Relaxed structures: CaB2NbO6

One point defect at a time was put into CaB2NbO6: B vacancy; Ca vacancy; Nb vacancy. The perfect cell has 40 atoms. Its lattice was held, and the atoms relaxed.

CaB2NbO6 (R-3), relaxed in r2SCAN:
{"group": "R-3", "cell": {"a": 4.876, "c": 16.042}, "sites": [["B", "6c", 0, 0, 0.2417], ["Ca", "3a", 0, 0, 0], ["Nb", "3b", 0, 0, 0.5], ["O", "18f", 0.0325, 0.7353, 0.2427]]}

CaB2NbO6 (R-3), relaxed in PBEsol:
{"group": "R-3", "cell": {"a": 4.875, "c": 15.891}, "sites": [["B", "6c", 0, 0, 0.2415], ["Ca", "3a", 0, 0, 0], ["Nb", "3b", 0, 0, 0.5], ["O", "18f", 0.0319, 0.7341, 0.2426]]}

A neutral B vacancy in CaB2NbO6 (R-3), 40-atom cell, relaxed in r2SCAN:
{"group": "R3", "cell": {"a": 9.752, "c": 16.042}, "sites": [["B", "3a", 0, 0, 0.2385], ["B", "9b", 0.0043, 0.4942, 0.761], ["B", "9b", 0.1634, 0.334, 0.5749], ["Ca", "3a", 0, 0, 0.0011], ["Ca", "9b", 0.0163, 0.5086, 0.9963], ["Nb", "3a", 0, 0, 0.5023], ["Nb", "9b", 0.0169, 0.5177, 0.4938], ["O", "9b", 0.0052, 0.8269, 0.759], ["O", "9b", 0.0069, 0.3107, 0.0902], ["O", "9b", 0.0257, 0.8276, 0.0955], ["O", "9b", 0.0321, 0.1844, 0.5746], ["O", "9b", 0.04, 0.6877, 0.5781], ["O", "9b", 0.1462, 0.4655, 0.575], ["O", "9b", 0.1554, 0.0358, 0.2416], ["O", "9b", 0.1861, 0.1386, 0.4266]]}

A neutral B vacancy in CaB2NbO6 (R-3), 40-atom cell, relaxed in PBEsol:
{"group": "R3", "cell": {"a": 9.751, "c": 15.891}, "sites": [["B", "3a", 0, 0, 0.2384], ["B", "9b", 0.0046, 0.4944, 0.7609], ["B", "9b", 0.164, 0.3341, 0.5749], ["Ca", "3a", 0, 0, 0.0013], ["Ca", "9b", 0.0156, 0.5079, 0.9963], ["Nb", "3a", 0, 0, 0.5019], ["Nb", "9b", 0.0166, 0.5173, 0.494], ["O", "9b", 0.0044, 0.8259, 0.7586], ["O", "9b", 0.0066, 0.3107, 0.0899], ["O", "9b", 0.0252, 0.8279, 0.0955], ["O", "9b", 0.0324, 0.184, 0.5744], ["O", "9b", 0.0391, 0.6866, 0.5787], ["O", "9b", 0.1465, 0.4658, 0.5752], ["O", "9b", 0.1558, 0.0355, 0.2416], ["O", "9b", 0.1859, 0.1387, 0.4266]]}

A neutral Ca vacancy in CaB2NbO6 (R-3), 40-atom cell, relaxed in r2SCAN:
{"group": "R-3", "cell": {"a": 9.752, "c": 16.042}, "sites": [["B", "6c", 0, 0, 0.2397], ["B", "18f", 0.0002, 0.5004, 0.2412], ["Ca", "9e", 0, 0.5, 0], ["Nb", "3b", 0, 0, 0.5], ["Nb", "9d", 0, 0.5, 0.5], ["O", "18f", 0.015, 0.8671, 0.7589], ["O", "18f", 0.0156, 0.8034, 0.0983], ["O", "18f", 0.0168, 0.3127, 0.0895], ["O", "18f", 0.0377, 0.1804, 0.5774]]}

A neutral Ca vacancy in CaB2NbO6 (R-3), 40-atom cell, relaxed in PBEsol:
{"group": "R-3", "cell": {"a": 9.751, "c": 15.891}, "sites": [["B", "6c", 0, 0, 0.2396], ["B", "18f", 0.0003, 0.5008, 0.2415], ["Ca", "9e", 0, 0.5, 0], ["Nb", "3b", 0, 0, 0.5], ["Nb", "9d", 0, 0.5, 0.5], ["O", "18f", 0.0145, 0.8663, 0.7591], ["O", "18f", 0.0154, 0.8031, 0.098], ["O", "18f", 0.016, 0.3125, 0.089], ["O", "18f", 0.0376, 0.18, 0.5778]]}

A neutral Nb vacancy in CaB2NbO6 (R-3), 40-atom cell, relaxed in r2SCAN:
{"group": "R-3", "cell": {"a": 9.752, "c": 16.042}, "sites": [["B", "6c", 0, 0, 0.2388], ["B", "18f", 0.0008, 0.499, 0.2463], ["Ca", "3a", 0, 0, 0], ["Ca", "9e", 0, 0.5, 0], ["Nb", "9d", 0, 0.5, 0.5], ["O", "18f", 0.0128, 0.8156, 0.0943], ["O", "18f", 0.0135, 0.3071, 0.0957], ["O", "18f", 0.0197, 0.8701, 0.7627], ["O", "18f", 0.0451, 0.1966, 0.6003]]}

A neutral Nb vacancy in CaB2NbO6 (R-3), 40-atom cell, relaxed in PBEsol:
{"group": "R-3", "cell": {"a": 9.751, "c": 15.891}, "sites": [["B", "6c", 0, 0, 0.2393], ["B", "18f", 0.0009, 0.4988, 0.2465], ["Ca", "3a", 0, 0, 0], ["Ca", "9e", 0, 0.5, 0], ["Nb", "9d", 0, 0.5, 0.5], ["O", "18f", 0.0124, 0.8155, 0.0939], ["O", "18f", 0.0135, 0.3074, 0.0954], ["O", "18f", 0.0198, 0.8697, 0.7622], ["O", "18f", 0.0437, 0.1956, 0.6002]]}
